Relaxed structures: Ta4Ir5Sb5

In Ta4Ir5Sb5, every Sb atom was replaced by P, As or Bi. Each began in the structure of Ta4Ir5Sb5, and the atoms and the lattice relaxed within its symmetry.

Ta4Ir5Sb5 (I-4), relaxed in PBEsol (GPAW):
{"group": "I-4", "cell": {"a": 9.681, "c": 6.189}, "sites": [["Ir", "2a", 0, 0, 0], ["Ir", "8g", 0.1086, 0.7145, 0.5238], ["Sb", "2d", 0, 0.5, 0.75], ["Sb", "8g", 0.0889, 0.2185, 0.2427], ["Ta", "8g", 0.0976, 0.1982, 0.7465]]}

Ta4Ir5Sb5 (I-4), relaxed in r2SCAN (VASP):
{"group": "I-4", "cell": {"a": 9.737, "c": 6.225}, "sites": [["Ir", "2a", 0, 0, 0], ["Ir", "8g", 0.1089, 0.7149, 0.5241], ["Sb", "2d", 0, 0.5, 0.75], ["Sb", "8g", 0.089, 0.2187, 0.2429], ["Ta", "8g", 0.0974, 0.1983, 0.7462]]}

Ta4Ir5P5 (I-4), relaxed in PBEsol (GPAW):
{"group": "I-4", "cell": {"a": 9.161, "c": 5.877}, "sites": [["Ir", "2a", 0, 0, 0], ["Ir", "8g", 0.1051, 0.7094, 0.5082], ["P", "2d", 0, 0.5, 0.75], ["P", "8g", 0.0969, 0.2108, 0.2521], ["Ta", "8g", 0.0986, 0.2004, 0.7511]]}

Ta4Ir5P5 (I-4), relaxed in r2SCAN (VASP):
{"group": "I-4", "cell": {"a": 9.21, "c": 5.908}, "sites": [["Ir", "2a", 0, 0, 0], ["Ir", "8g", 0.1057, 0.7105, 0.5094], ["P", "2d", 0, 0.5, 0.75], ["P", "8g", 0.097, 0.2111, 0.2524], ["Ta", "8g", 0.0984, 0.2003, 0.7511]]}

Ta4Ir5As5 (I-4), relaxed in PBEsol (GPAW):
{"group": "I-4", "cell": {"a": 9.356, "c": 6.004}, "sites": [["As", "2d", 0, 0.5, 0.75], ["As", "8g", 0.0927, 0.2146, 0.2475], ["Ir", "2a", 0, 0, 0], ["Ir", "8g", 0.1073, 0.7118, 0.516], ["Ta", "8g", 0.0981, 0.199, 0.7488]]}

Ta4Ir5As5 (I-4), relaxed in r2SCAN (VASP):
{"group": "I-4", "cell": {"a": 9.401, "c": 6.032}, "sites": [["As", "2d", 0, 0.5, 0.75], ["As", "8g", 0.0929, 0.2148, 0.2477], ["Ir", "2a", 0, 0, 0], ["Ir", "8g", 0.1077, 0.7125, 0.5166], ["Ta", "8g", 0.0979, 0.199, 0.7487]]}

Ta4Ir5Bi5 (I-4), relaxed in PBEsol (GPAW):
{"group": "I-4", "cell": {"a": 9.858, "c": 6.32}, "sites": [["Bi", "2d", 0, 0.5, 0.75], ["Bi", "8g", 0.0843, 0.2246, 0.2378], ["Ir", "2a", 0, 0, 0], ["Ir", "8g", 0.1099, 0.718, 0.5318], ["Ta", "8g", 0.0962, 0.197, 0.744]]}

Ta4Ir5Bi5 (I-4), relaxed in r2SCAN (VASP):
{"group": "I-4", "cell": {"a": 9.917, "c": 6.36}, "sites": [["Bi", "2d", 0, 0.5, 0.75], ["Bi", "8g", 0.0843, 0.2249, 0.2378], ["Ir", "2a", 0, 0, 0], ["Ir", "8g", 0.1101, 0.7183, 0.5322], ["Ta", "8g", 0.0958, 0.197, 0.7435]]}

Ta4Ir5Bi5 (I-4), held on the lattice of Ta4Ir5Sb5, relaxed in HSE06 (VASP):
{"group": "I-4", "cell": {"a": 9.691, "c": 6.194}, "sites": [["Bi", "2d", 0, 0.5, 0.75], ["Bi", "8g", 0.0847, 0.2253, 0.2391], ["Ir", "2a", 0, 0, 0], ["Ir", "8g", 0.1093, 0.7163, 0.53], ["Ta", "8g", 0.0964, 0.197, 0.7447]]}

Ta4Ir5Bi5 (I-4), held on the lattice of Ta4Ir5Sb5, relaxed in PBEsol (GPAW):
{"group": "I-4", "cell": {"a": 9.681, "c": 6.189}, "sites": [["Bi", "2d", 0, 0.5, 0.75], ["Bi", "8g", 0.0839, 0.2262, 0.2384], ["Ir", "2a", 0, 0, 0], ["Ir", "8g", 0.1095, 0.7168, 0.5312], ["Ta", "8g", 0.0964, 0.1966, 0.7448]]}

Ta4Ir5Bi5 (I-4), held on the lattice of Ta4Ir5Sb5, relaxed in r2SCAN (VASP):
{"group": "I-4", "cell": {"a": 9.737, "c": 6.225}, "sites": [["Bi", "2d", 0, 0.5, 0.75], ["Bi", "8g", 0.0839, 0.2264, 0.2385], ["Ir", "2a", 0, 0, 0], ["Ir", "8g", 0.1097, 0.717, 0.5315], ["Ta", "8g", 0.0961, 0.1967, 0.7445]]}
